Relaxed structures: Li2Ti6O13

The amount of N in Li2Ti6O13 was varied, by putting it in place of one O atom (site 2 of 7) in cells of 42 and 21 atoms. In each cell the atoms and the lattice relaxed.

Li2Ti6O13 (C2/m), relaxed in PBEsol+U (SIESTA):
{"group": "C2/m", "cell": {"a": 15.471, "b": 3.792, "c": 9.147, "beta": 99.19}, "sites": [["Li", "4i", 0.0493, 0, 0.7571], ["O", "2a", 0, 0, 0], ["O", "4i", 0.0733, 0, 0.2893], ["O", "4i", 0.1298, 0, 0.6153], ["O", "4i", 0.1464, 0.5, 0.1135], ["O", "4i", 0.1598, 0, 0.9076], ["O", "4i", 0.205, 0.5, 0.4276], ["O", "4i", 0.2377, 0, 0.2442], ["Ti", "4i", 0.1153, 0, 0.0952], ["Ti", "4i", 0.168, 0, 0.4356], ["Ti", "4i", 0.2312, 0, 0.771]]}

N substituting for O (site 2 of 7) in Li2Ti6O13 (C2/m), 3.85% N, spin-polarized, relaxed in r2SCAN (VASP):
42
Lattice="0.0056 -7.553 -0.0005 7.6803 -1.8941 -0.0048 -1.4834 3.7782 9.0642" pbc="T T T"
O 0.015 -3.774 0.012
Ti 1.622 -7.56 0.846
O 5.097 -5.667 0.839
Ti 1.646 -3.769 0.859
O 5.114 -1.889 0.881
O 2.1 -5.667 1.001
O 2.089 -1.889 1.029
Ti 3.795 -5.668 2.041
Ti 3.798 -1.885 2.096
Li 6.578 -5.671 2.175
O 3.315 -3.778 2.196
O 3.318 0.001 2.208
Li 6.563 -1.908 2.258
O 0.71 -3.784 2.608
O 0.705 0.002 2.607
O 5.159 -5.659 3.471
O 5.124 -1.894 3.512
O 2.511 -5.665 3.873
O 2.511 -1.891 3.864
Ti 1.913 -3.771 3.96
Ti 1.919 -0.01 3.952
Ti 4.277 -5.663 5.032
Ti 4.284 -1.889 5.128
O 3.69 -3.788 5.18
O 3.696 0.011 5.178
O 1.072 -0.057 5.548
O 1.053 -3.728 5.552
O 5.411 -5.664 6.449
O 5.524 -1.887 6.437
O 2.948 -1.889 6.824
Li -0.344 -0.007 6.835
Li -0.403 -3.8 6.855
Ti 2.404 -3.751 6.982
Ti 2.413 -0.026 6.984
N 2.796 1.889 6.953
O 4.135 -3.755 8.055
O 4.133 -0.021 8.056
O 1.113 -3.8 8.214
Ti 4.592 -1.888 8.202
O 1.11 0.02 8.212
Ti 4.52 1.892 8.238
O -1.458 -3.777 9.04

N substituting for O (site 2 of 7) in Li2Ti6O13 (C2/m), 3.85% N, spin-polarized, relaxed in PBEsol (Quantum ESPRESSO):
42
Lattice="0.0024 -7.5367 -0.001 7.6558 -1.8867 -0.0001 -1.4716 3.7701 9.0129" pbc="T T T"
Ti 1.61 -7.542 0.848
O 5.076 -5.655 0.837
Ti 1.636 -3.762 0.861
O 5.081 -1.885 0.866
O 2.086 -5.654 0.989
O 2.067 -1.884 1.027
Ti 3.777 -5.657 2.039
Ti 3.777 -1.882 2.087
Li 6.548 -5.656 2.172
O 3.301 -3.771 2.191
Li 6.534 -1.886 2.227
O 3.305 0.001 2.202
O 0.702 -3.776 2.596
O 0.698 0.005 2.597
O 5.124 -5.649 3.461
O 5.103 -1.888 3.487
O 2.494 -1.887 3.844
O 2.488 -5.653 3.855
Ti 1.909 -3.762 3.94
Ti 1.916 -0.009 3.932
Ti 4.243 -5.652 5.024
O 3.684 -3.774 5.145
Ti 4.268 -1.885 5.101
O 3.693 0.004 5.145
O 1.058 -3.722 5.528
O 1.078 -0.05 5.525
O 5.409 -5.651 6.407
O 5.514 -1.884 6.396
Li -0.393 -3.772 6.837
O 2.946 -1.885 6.792
Li -0.329 0.012 6.814
Ti 2.417 -3.759 6.941
Ti 2.43 -0.009 6.942
N 2.818 1.885 6.89
O 4.135 -3.749 8.012
O 4.138 -0.02 8.014
Ti 4.578 -1.886 8.15
O 1.132 -3.805 8.183
O 1.134 0.038 8.182
Ti 4.506 1.887 8.181
O -1.449 -3.763 8.984
O -1.453 -0.001 9.011

N substituting for O (site 2 of 7) in Li2Ti6O13 (C2/m), 3.85% N, spin-polarized, relaxed in PBEsol+U (SIESTA):
42
Lattice="-0.0009 -7.6275 -0.0007 7.7204 -1.9061 0.0243 -1.4538 3.8145 9.0348" pbc="T T T"
O 0.015 -3.816 0
O 5.117 -5.724 0.848
Ti 1.625 -7.629 0.855
Ti 1.649 -3.806 0.869
O 5.122 -1.906 0.876
O 2.103 -5.719 0.997
O 2.084 -1.906 1.044
Ti 3.8 -5.723 2.061
Ti 3.8 -1.903 2.101
Li 6.612 -5.738 2.186
O 3.316 -3.815 2.212
Li 6.602 -1.913 2.236
O 3.318 0.003 2.219
O 0.708 -3.82 2.614
O 0.706 0.008 2.615
O 5.163 -5.719 3.477
O 5.152 -1.91 3.499
O 2.529 -5.719 3.867
O 2.542 -1.907 3.865
Ti 1.952 -0.006 3.945
Ti 1.945 -3.806 3.955
Ti 4.278 -5.72 5.065
Ti 4.312 -1.907 5.127
O 3.718 -3.817 5.175
O 3.729 0.004 5.174
O 1.094 -3.765 5.564
O 1.116 -0.047 5.561
O 5.485 -5.72 6.435
O 5.582 -1.905 6.427
O 3 -1.906 6.828
Li -0.315 0.028 6.841
Li -0.377 -3.819 6.864
N 2.88 1.909 6.926
Ti 2.48 -3.808 6.968
Ti 2.492 -0.006 6.97
O 4.199 -3.794 8.041
O 4.204 -0.018 8.044
O 1.169 -3.857 8.222
Ti 4.642 -1.908 8.187
O 1.173 0.047 8.221
Ti 4.575 1.91 8.212
O -1.437 -3.808 9.01

N substituting for O (site 2 of 7) in Li2Ti6O13 (C2/m), 7.69% N, spin-polarized, relaxed in r2SCAN (VASP):
21
Lattice="0 -3.7957 0 -7.6495 1.8979 -0.0012 1.468 0 -9.103" pbc="T T T"
Ti -4.523 -1.898 -8.256
O -1.088 0 -8.215
O -4.088 0 -8.083
Ti -2.405 0 -7.006
O -2.874 -1.898 -6.901
Li 0.363 0 -6.848
O -5.47 -1.898 -6.493
O -1.07 0 -5.597
O -3.696 0 -5.233
Ti -4.278 -1.898 -5.134
Ti -1.95 0 -4.003
O -2.493 -1.898 -3.946
O -5.119 -1.898 -3.526
O -0.78 0 -2.613
Li -6.567 -1.898 -2.226
N -3.29 0 -2.23
Ti -3.755 -1.898 -2.089
O -2.047 -1.898 -0.989
O -5.078 -1.898 -0.862
Ti -1.631 0 -0.792
O -7.626 -1.898 -0.002

N substituting for O (site 2 of 7) in Li2Ti6O13 (C2/m), 7.69% N, spin-polarized, relaxed in PBEsol (Quantum ESPRESSO):
21
Lattice="0 -3.7746 0 -7.6507 1.8873 -0.0035 1.4655 0 -9.0293" pbc="T T T"
Ti -4.553 -1.887 -8.181
O -1.115 0 -8.174
O -4.112 0 -8.012
Ti -2.412 0 -6.955
O -2.888 -1.887 -6.83
Li 0.353 0 -6.826
O -5.486 -1.887 -6.428
O -1.079 0 -5.558
O -3.701 0 -5.175
Ti -4.273 -1.887 -5.096
Ti -1.938 0 -3.955
O -2.484 -1.887 -3.905
O -5.112 -1.887 -3.493
O -0.732 0 -2.609
Li -6.545 -1.887 -2.192
N -3.285 0 -2.211
Ti -3.762 -1.887 -2.077
O -2.038 -1.887 -0.984
O -5.064 -1.887 -0.833
Ti -1.64 0 -0.832
O -7.636 -1.887 -0.006

N substituting for O (site 2 of 7) in Li2Ti6O13 (C2/m), 7.69% N, spin-polarized, relaxed in PBEsol+U (SIESTA):
21
Lattice="0 -3.8221 0 -7.7164 1.9111 -0.0279 1.4492 0 -9.0505" pbc="T T T"
Ti -4.622 -1.911 -8.214
O -1.151 0 -8.21
O -4.176 0 -8.048
Ti -2.47 0 -6.985
O -2.953 -1.911 -6.858
Li 0.337 0 -6.856
O -5.559 -1.911 -6.458
O -1.116 0 -5.591
O -3.74 0 -5.208
Ti -4.319 -1.911 -5.125
Ti -1.98 0 -3.97
O -2.533 -1.911 -3.923
O -5.159 -1.911 -3.504
O -0.741 0 -2.63
Li -6.613 -1.911 -2.199
N -3.314 0 -2.217
Ti -3.777 -1.911 -2.095
O -2.05 -1.911 -1
O -5.098 -1.911 -0.837
Ti -1.658 0 -0.846
O -7.698 -1.911 -0.037
